NiCr2PtO6 (Cmmm)

The starting structure is that of MnPt3O6 (Cmmm), with Mn replaced by Ni, and the Pt on one of its sites replaced by Cr.

VASP relaxed the atoms and the lattice in PBE+U, with PBE PAW potentials (O, Cr_pv, Ni_pv, Pt), a 520 eV cutoff, Gaussian smearing of 0.05 eV, U = 3.7 eV on Cr d, U = 6.2 eV on Ni d and 4×4×8 k-points along the computed cell's own vectors. r2SCAN was run once at that geometry, with no U, from the same starting spins. Its potential for Cr has the 3p shell in the core. The spins are collinear and spin–orbit coupling is left out, so no moment has an orbital part. An atom's moment is the part within a sphere round it, so the atoms' moments needn't add up to the cell's. In a test, such moments on V to Ni lay typically 0.2 to 0.4 μB from measured ordered moments. In a test, a search of spin orders like the one below ended with antiparallel spins for three in four known antiferromagnets, and with parallel ones for seven in eight ferromagnets.

Computing times, on virtual CPUs of a shared server
Method | k-points | Work | Runs | Total CPU time
PBE+U (VASP) | 4×4×8 | 1 cell of 10 atoms, relaxed | 14 | 6.6 h
r2SCAN (VASP) | 4×4×8 | 1 cell of 10 atoms, fixed geometry | 1 | 14 min
A total includes any relaxation, mostly from another method's geometry, and further runs for band edges, spin states, other properties or references, whose cells and meshes can differ.

In a metal, r2SCAN tends to overstate moments. The PBE+U formation energy is against the pure elements, each relaxed by the same method but with no U on Cr or Ni. It includes the fitted corrections of Wang et al. (2021) that the Materials Project uses: −0.687 eV for each O, −1.999 eV for each Cr and −2.541 eV for each Ni. In a test on known compounds, such values lay typically 0.05 eV per atom from measured enthalpies, and over 0.18 in one case of ten. It doesn't show whether the crystal is stable against other compounds.

The crystal is orthorhombic, Cmmm (No. 65), with a = 7.332 Å, b = 9.963 Å, c = 3.031 Å. These and the sites are of the conventional cell, and the computed one has 10 atoms.

Element | Site | Position | Spin moment in PBE+U (μB) | Spin moment in r2SCAN (μB)
O | 8p | 0.1873, 0.1355, 0 | −0.13 | −0.08
O | 4j | 0, 0.3562, 1/2 | −0.15 | −0.07
Cr | 4f | 1/4, 1/4, 1/2 | 2.86 | 2.70
Ni | 2b | 0, 1/2, 0 | 1.73 | 1.52
Pt | 2a | 0, 0, 0 | −0.42 | −0.31

Net spin moment of the 10-atom cell: PBE+U gives 6.26 μB, r2SCAN gives 6.25 μB
Formation energy: PBE+U gives −1.616 eV/atom
Volume: PBE+U gives 11.07 Å³ per atom

In PBE+U the state given has antiparallel spins that don't cancel, and no gap or one of under 0.1 eV. Its spins started with sizes of 4 μB on Cr and 1 μB on Ni. The crystal was first relaxed from a start with parallel spins, and two other patterns of signs were then tried at that geometry. The first state is the one given. The nearest other had antiparallel spins that cancel, and lay 19 meV per atom of Cr or Ni above it. An order that wasn't tried may lie lower. The relaxation kept the symmetry of the atoms and their starting spins. Any distortions of under 0.02 Å were then averaged out.